Relaxed structures: TaNb3O8

One point defect at a time was put into TaNb3O8: O vacancy (site 1 of 3); Nb vacancy (site 2 of 2). The perfect cell has 24 atoms. Its lattice was held, and the atoms relaxed.

A neutral O vacancy (site 1 of 3) in TaNb3O8 (Cmmm), 24-atom cell, relaxed in r2SCAN (VASP):
{"group": "Imm2", "cell": {"a": 6.871, "b": 11.841, "c": 6.974}, "sites": [["Nb", "4d", 0, 0.1389, 0.5245], ["Nb", "4d", 0, 0.2681, 0.0186], ["Nb", "4d", 0, 0.3936, 0.4727], ["O", "2a", 0, 0, 0.2959], ["O", "2a", 0, 0, 0.6906], ["O", "2b", 0, 0.5, 0.7047], ["O", "4d", 0, 0.2436, 0.295], ["O", "4d", 0, 0.2531, 0.7142], ["O", "8e", 0.1921, 0.1269, 0.9964], ["O", "8e", 0.2206, 0.381, 0.9891], ["Ta", "2a", 0, 0, 0.0278], ["Ta", "2b", 0, 0.5, 0.0004]]}

A neutral O vacancy (site 1 of 3) in TaNb3O8 (Cmmm), 24-atom cell, relaxed in PBEsol (VASP):
{"group": "Imm2", "cell": {"a": 6.958, "b": 11.548, "c": 6.964}, "sites": [["Nb", "4d", 0, 0.1383, 0.5205], ["Nb", "4d", 0, 0.2679, 0.0121], ["Nb", "4d", 0, 0.3883, 0.4764], ["O", "2a", 0, 0, 0.2978], ["O", "2a", 0, 0, 0.6982], ["O", "2b", 0, 0.5, 0.7046], ["O", "4d", 0, 0.242, 0.291], ["O", "4d", 0, 0.2563, 0.7155], ["O", "8e", 0.1954, 0.126, 0.9934], ["O", "8e", 0.2212, 0.3807, 0.9959], ["Ta", "2a", 0, 0, 0.0245], ["Ta", "2b", 0, 0.5, 0.9983]]}

A neutral Nb vacancy (site 2 of 2) in TaNb3O8 (Cmmm), 24-atom cell, relaxed in r2SCAN (VASP):
{"group": "Immm", "cell": {"a": 6.871, "b": 6.974, "c": 11.841}, "sites": [["Nb", "2c", 0, 0, 0.5], ["Nb", "4j", 0, 0.5, 0.1247], ["Nb", "4j", 0, 0.5, 0.3859], ["O", "4g", 0, 0.3218, 0], ["O", "4h", 0, 0.2832, 0.5], ["O", "8l", 0, 0.2908, 0.2461], ["O", "8m", 0.195, 0, 0.3737], ["O", "8m", 0.2166, 0, 0.1347], ["Ta", "4i", 0, 0, 0.2299]]}
